Computed properties of In5GaP6 (P31m)

This crystal was derived from GaP (P63mc) by replacing 83.3% of the Ga by Al in an ordered pattern, then replacing Al by In.

Our DFT code relaxed the cell in PBE, with our DFT code's soft PAW datasets, plane waves to 420 eV, Gaussian smearing of 0.02 eV. That geometry also served for the hybrid HSE06@PBE (GPAW). A copy was also relaxed with the machine-learned potential PET-OMat-S.

Computing times, on virtual CPUs of a shared Intel Xeon (Granite Rapids) server
Method | k-points | One run
PBE (our DFT code) | 4×5×5 | 2 min on 1 CPU
r2SCAN (our DFT code) | 4×5×5 | 62 s on 1 CPU
HSE06@PBE (GPAW) | 2×3×3 | not given
PET-OMat-S | n/a | under 1 s on 1 CPU
One run is the wall time to compute the 12-atom cell from scratch, at fixed geometry with those k-points, plus any analysis of its bands, orbitals and charges, which differs between methods.

The formation energy's elemental references include orthorhombic P.

The crystal is trigonal (P31m). Its primitive cell in extended XYZ format, in Å:
12
Lattice="0 0 6.8153 0 7.1904 0 -6.2271 -3.5952 0" pbc="T T T"
P -4.265 -2.331 5.993
P -1.962 1.264 5.993
P 0 4.663 5.993
P 0 2.397 2.397
P -4.151 2.397 2.576
P -2.076 -1.198 2.576
In -4.189 -2.375 3.408
In -2.038 1.22 3.408
In 0 4.75 3.408
In -4.151 2.397 6.813
In -2.076 -1.198 6.813
Ga 0 2.397 6.804

At 0 K, PBE finds no imaginary vibration at the zone centre.

Property | Method and value
Band gap (eV) | PBE gives 0.59, HSE06@PBE gives 1.24
Formation energy (eV/atom) | PBE gives −0.262, PET-OMat-S gives −0.256
Volume per atom (Å³) | PBE gives 25.43, PET-OMat-S gives 25.42
Bulk modulus (GPa) | PBE gives 62, PET-OMat-S gives 60
Harmonic-mean electron mass (m_e) | PBE gives 0.053
Harmonic-mean hole mass (m_e) | PBE gives 0.14

In PBE the gap is direct; the valence edge is mainly P p; the conduction edge is mainly In s and P s. The tight-binding model GFN1-xTB has no result, as it failed a test of convergence.